Relaxed structures: WMoO4

In WMoO4, a fraction x of the O atoms was replaced by S. Every composition used one cell of 6 atoms with 4 of these sites, and the atoms and the lattice relaxed.

WMoO4 (Cmmm), relaxed in r2SCAN (VASP):
{"group": "Cmmm", "cell": {"a": 6.987, "b": 7.015, "c": 2.702}, "sites": [["Mo", "2a", 0, 0, 0], ["O", "4h", 0.2212, 0, 0.5], ["O", "4i", 0, 0.2832, 0], ["W", "2c", 0, 0.5, 0.5]]}

WMoSO3 (Amm2), relaxed in PBEsol (VASP):
{"group": "Amm2", "cell": {"a": 2.814, "b": 6.947, "c": 7.675}, "sites": [["Mo", "2a", 0, 0, 0.9806], ["O", "2b", 0.5, 0, 0.7748], ["O", "4d", 0, 0.2127, 0.5033], ["S", "2b", 0.5, 0, 0.2179], ["W", "2b", 0.5, 0, 0.5202]]}

WMoS2O2 (Cmmm), relaxed in PBEsol (VASP):
{"group": "Cmmm", "cell": {"a": 6.883, "b": 8.391, "c": 2.925}, "sites": [["Mo", "2a", 0, 0, 0], ["O", "4g", 0.2084, 0.5, 0], ["S", "4j", 0, 0.2222, 0.5], ["W", "2c", 0, 0.5, 0.5]]}

WMoS3O (Amm2), relaxed in PBEsol (VASP):
{"group": "Amm2", "cell": {"a": 3.075, "b": 8.306, "c": 7.492}, "sites": [["Mo", "2a", 0, 0, 0.0203], ["O", "2a", 0, 0, 0.2899], ["S", "2a", 0, 0, 0.7101], ["S", "4e", 0.5, 0.2176, 0.0006], ["W", "2b", 0.5, 0, 0.4785]]}

WMoS4 (Cmmm), unstable to distortion according to a learned potential, relaxed in r2SCAN (VASP):
{"group": "Cmmm", "cell": {"a": 8.251, "b": 8.252, "c": 3.253}, "sites": [["Mo", "2a", 0, 0, 0], ["S", "4h", 0.213, 0, 0.5], ["S", "4i", 0, 0.2889, 0], ["W", "2c", 0, 0.5, 0.5]]}

WMoS4 (Cmmm), unstable to distortion according to a learned potential, relaxed in PBEsol (VASP):
{"group": "Cmmm", "cell": {"a": 8.24, "b": 8.24, "c": 3.177}, "sites": [["Mo", "2a", 0, 0, 0], ["S", "4h", 0.2148, 0, 0.5], ["S", "4i", 0, 0.286, 0], ["W", "2c", 0, 0.5, 0.5]]}
